Relaxed structures: PtCuAl

In PtCuAl, every Pt atom was replaced by Ni, Ag or Ir. Each began in the structure of PtCuAl, and the atoms and the lattice relaxed within its symmetry.

PtCuAl (P3m1), relaxed in AM05 (VASP):
{"group": "P3m1", "cell": {"a": 2.799, "c": 6.097}, "sites": [["Al", "1a", 0, 0, 0.6643], ["Cu", "1c", "2/3", "1/3", 0.3434], ["Pt", "1b", "1/3", "2/3", 0.9923]]}

PtCuAl (P3m1), relaxed in r2SCAN (our DFT code):
{"group": "P3m1", "cell": {"a": 2.822, "c": 6.087}, "sites": [["Al", "1a", 0, 0, 0.6647], ["Cu", "1c", "2/3", "1/3", 0.3446], ["Pt", "1b", "1/3", "2/3", 0.9908]]}

NiCuAl (P3m1), relaxed in AM05 (VASP):
{"group": "P3m1", "cell": {"a": 2.645, "c": 5.963}, "sites": [["Al", "1a", 0, 0, 0.6768], ["Cu", "1c", "2/3", "1/3", 0.3287], ["Ni", "1b", "1/3", "2/3", 0.9945]]}

AgCuAl (P3m1), relaxed in AM05 (VASP):
{"group": "P3m1", "cell": {"a": 2.8, "c": 6.416}, "sites": [["Ag", "1b", "1/3", "2/3", 0.0037], ["Al", "1a", 0, 0, 0.6513], ["Cu", "1c", "2/3", "1/3", 0.345]]}

IrCuAl (P3m1), relaxed in AM05 (VASP):
{"group": "P3m1", "cell": {"a": 2.752, "c": 6.113}, "sites": [["Al", "1a", 0, 0, 0.6665], ["Cu", "1c", "2/3", "1/3", 0.3417], ["Ir", "1b", "1/3", "2/3", 0.9917]]}

IrCuAl (P3m1), relaxed in r2SCAN (our DFT code):
{"group": "P3m1", "cell": {"a": 2.767, "c": 6.114}, "sites": [["Al", "1a", 0, 0, 0.6668], ["Cu", "1c", "2/3", "1/3", 0.343], ["Ir", "1b", "1/3", "2/3", 0.9903]]}

AgCuAl (P3m1), held on the lattice of PtCuAl, relaxed in PBEsol (our DFT code):
{"group": "P3m1", "cell": {"a": 2.809, "c": 6.075}, "sites": [["Ag", "1b", "1/3", "2/3", 0.003], ["Al", "1a", 0, 0, 0.6511], ["Cu", "1c", "2/3", "1/3", 0.3458]]}

AgCuAl (P3m1), held on the lattice of PtCuAl, relaxed in AM05 (VASP):
{"group": "P3m1", "cell": {"a": 2.799, "c": 6.097}, "sites": [["Ag", "1b", "1/3", "2/3", 0.0031], ["Al", "1a", 0, 0, 0.6517], ["Cu", "1c", "2/3", "1/3", 0.3452]]}
